Relaxed structures: AlNbAs2Br2

Sheets with different numbers of (100) layers were taken from layered AlNbAs2Br2, stacked as in the bulk. Indices refer to the conventional cell of the ordered crystal (Pm). Each sheet stands free in vacuum, and its atoms and in-plane lattice relaxed.

A sheet of AlNbAs2Br2 (Pm), 1 layer, relaxed in PBE+D3(BJ) (VASP):
6
Lattice="6.3447 0 0 0 3.5806 0 0 0 16.3129" pbc="T T F"
Br 5.458 1.79 6.504
Br 2.346 0 6.598
Al 3.149 1.79 8.324
Nb 6.086 0 8.47
As 1.037 1.79 9.683
As 4.131 0 9.868

A sheet of AlNbAs2Br2 (Pm), 2 layers, relaxed in PBE+D3(BJ) (VASP):
12
Lattice="6.3791 0 0 0 3.5777 0 0 0 22.5331" pbc="T T F"
Br 5.527 1.789 6.459
Br 2.356 0 6.601
Nb 6.109 0 8.425
Al 3.081 1.789 8.351
As 0.969 1.789 9.702
As 4.14 0 9.802
Br 5.05 1.789 12.749
Br 1.908 0 12.844
Al 2.711 1.789 14.568
Nb 5.679 0 14.704
As 0.594 1.789 15.919
As 3.713 0 16.091
